Relaxed structures: Ti3VO8

In Ti3VO8, one Ti atom in 6 (site 1 of 2) was replaced by Sc, Er or Bi. All runs used one cell of 24 atoms, in which the atoms and the lattice relaxed.

Ti3VO8 (Cmmm), spin-polarized, relaxed in PBEsol (VASP):
{"group": "Cmmm", "cell": {"a": 6.461, "b": 6.494, "c": 5.828}, "sites": [["O", "4g", 0.1999, 0.5, 0], ["O", "4h", 0.1963, 0.5, 0.5], ["O", "8n", 0, 0.1947, 0.244], ["Ti", "2d", 0, 0, 0.5], ["Ti", "4l", 0, 0.5, 0.2489], ["V", "2a", 0, 0, 0]]}

Sc substituting for Ti (site 1 of 2) in Ti3VO8 (Cmmm), 1 in 6, spin-polarized, relaxed in PBEsol (VASP):
24
Lattice="0 6.4408 0 -6.5626 0 0 3.2813 -3.2204 5.9038" pbc="T T T"
O 0 1.867 0.144
O 0 4.574 0.144
O -4.559 3.22 1.429
O -2.004 3.22 1.429
O -5.274 0 1.477
Ti -3.281 0 1.492
O -1.289 0 1.477
Ti 0 3.22 1.504
Ti 0 0 2.823
Ti -3.281 3.22 2.822
O -3.281 -1.295 2.867
O -3.281 1.295 2.867
O 0 1.958 2.998
O 0 4.483 2.998
Sc -3.281 0 4.449
O -1.219 0 4.503
O 1.219 0 4.503
O -2.019 3.22 4.481
Ti 0 3.22 4.458
O 2.019 3.22 4.481
V 0 0 5.79
V -3.281 3.22 5.817
O 0 -1.927 5.897
O 0 1.927 5.897

Bi substituting for Ti (site 1 of 2) in Ti3VO8 (Cmmm), 1 in 6, spin-polarized, relaxed in PBEsol (VASP):
24
Lattice="0 6.527 0 -6.6556 0 0 3.3278 -3.2635 6.0009" pbc="T T T"
V -3.328 3.263 0.033
V 0 0 0.061
O 0 1.812 0.275
O 0 4.715 0.275
O -4.632 3.263 1.32
O -2.024 3.263 1.32
Ti -3.328 0 1.422
O -5.331 0 1.571
O -1.325 0 1.571
Ti 0 3.263 1.605
O -3.328 -1.399 2.717
O -3.328 1.399 2.717
Ti 0 0 2.932
O 0 2.004 3.034
O 0 4.523 3.034
Ti -3.328 3.263 3.081
Bi -3.328 0 4.509
O -2.058 3.263 4.499
Ti 0 3.263 4.533
O 2.058 3.263 4.499
O -1.141 0 4.569
O 1.141 0 4.569
O 0 -1.981 5.933
O 0 1.981 5.933
